Relaxed structures: BeSiN2

Biaxial strain was applied to BeSiN2 in the (110) plane. Positive strain is tensile. Indices refer to the conventional cell of the ordered crystal (I-42d). The atoms and the rest of the lattice relaxed, so that the only stress is the imposed one.

BeSiN2 (I-42d), relaxed in mBEEF (VASP):
{"group": "I-42d", "cell": {"a": 4.043, "c": 8.094}, "sites": [["Be", "4a", 0, 0, 0], ["N", "8d", 0.2434, 0.75, 0.625], ["Si", "4b", 0, 0, 0.5]]}

BeSiN2 (I-42d), -1% biaxial strain in the (110) plane, relaxed in r2SCAN (VASP):
{"group": "Fdd2", "cell": {"a": 5.675, "b": 5.755, "c": 8.038}, "sites": [["Be", "8a", 0, 0, 0.2499], ["N", "16b", 0.0022, 0.247, 0.8748], ["Si", "8a", 0, 0, 0.7506]]}

BeSiN2 (I-42d), -1% biaxial strain in the (110) plane, relaxed in PBEsol (VASP):
{"group": "Fdd2", "cell": {"a": 5.672, "b": 5.752, "c": 8.049}, "sites": [["Be", "8a", 0, 0, 0.25], ["N", "16b", 0.001, 0.2517, 0.1253], ["Si", "8a", 0, 0, 0.7494]]}

BeSiN2 (I-42d), -1% biaxial strain in the (110) plane, relaxed in mBEEF (VASP):
{"group": "Fdd2", "cell": {"a": 5.661, "b": 5.74, "c": 8.013}, "sites": [["Be", "8a", 0, 0, 0.2499], ["N", "16b", 0.0025, 0.2468, 0.8748], ["Si", "8a", 0, 0, 0.7505]]}

BeSiN2 (I-42d), +1% biaxial strain in the (110) plane, relaxed in r2SCAN (VASP):
{"group": "Fdd2", "cell": {"a": 5.712, "b": 5.79, "c": 8.201}, "sites": [["Be", "8a", 0, 0, 0.9997], ["N", "16b", 0.0033, 0.2459, 0.6249], ["Si", "8a", 0, 0, 0.5005]]}

BeSiN2 (I-42d), +1% biaxial strain in the (110) plane, relaxed in PBEsol (VASP):
{"group": "Fdd2", "cell": {"a": 5.708, "b": 5.787, "c": 8.212}, "sites": [["Be", "8a", 0, 0, 0.9999], ["N", "16b", 0.0021, 0.2472, 0.6248], ["Si", "8a", 0, 0, 0.5005]]}

BeSiN2 (I-42d), +1% biaxial strain in the (110) plane, relaxed in mBEEF (VASP):
{"group": "Fdd2", "cell": {"a": 5.698, "b": 5.775, "c": 8.175}, "sites": [["Be", "8a", 0, 0, 0.0002], ["N", "16b", 0.0035, 0.2542, 0.8751], ["Si", "8a", 0, 0, 0.4995]]}

BeSiN2 (I-42d), +2% biaxial strain in the (110) plane, relaxed in r2SCAN (VASP):
{"group": "Fdd2", "cell": {"a": 5.694, "b": 5.847, "c": 8.282}, "sites": [["Be", "8a", 0, 0, 0.9993], ["N", "16b", 0.0035, 0.2449, 0.6249], ["Si", "8a", 0, 0, 0.501]]}

BeSiN2 (I-42d), +2% biaxial strain in the (110) plane, relaxed in PBEsol (VASP):
{"group": "Fdd2", "cell": {"a": 5.689, "b": 5.844, "c": 8.293}, "sites": [["Be", "8a", 0, 0, 0.0003], ["N", "16b", 0.0023, 0.2538, 0.8753], ["Si", "8a", 0, 0, 0.499]]}

BeSiN2 (I-42d), +2% biaxial strain in the (110) plane, relaxed in mBEEF (VASP):
{"group": "Fdd2", "cell": {"a": 5.679, "b": 5.832, "c": 8.256}, "sites": [["Be", "8a", 0, 0, 0.0007], ["N", "16b", 0.0037, 0.2552, 0.8752], ["Si", "8a", 0, 0, 0.499]]}

BeSiN2 (I-42d), +2% biaxial strain in the (110) plane, other dimensions held, relaxed in r2SCAN (VASP):
{"group": "Fdd2", "cell": {"a": 5.733, "b": 5.847, "c": 8.282}, "sites": [["Be", "8a", 0, 0, 0.9994], ["N", "16b", 0.0039, 0.2448, 0.6249], ["Si", "8a", 0, 0, 0.5008]]}

BeSiN2 (I-42d), +2% biaxial strain in the (110) plane, other dimensions held, relaxed in PBEsol (VASP):
{"group": "Fdd2", "cell": {"a": 5.729, "b": 5.844, "c": 8.293}, "sites": [["Be", "8a", 0, 0, 0.0003], ["N", "16b", 0.0027, 0.2539, 0.8752], ["Si", "8a", 0, 0, 0.4992]]}

BeSiN2 (I-42d), +2% biaxial strain in the (110) plane, other dimensions held, relaxed in mBEEF (VASP):
{"group": "Fdd2", "cell": {"a": 5.718, "b": 5.832, "c": 8.256}, "sites": [["Be", "8a", 0, 0, 0.0006], ["N", "16b", 0.0041, 0.2553, 0.8751], ["Si", "8a", 0, 0, 0.4992]]}
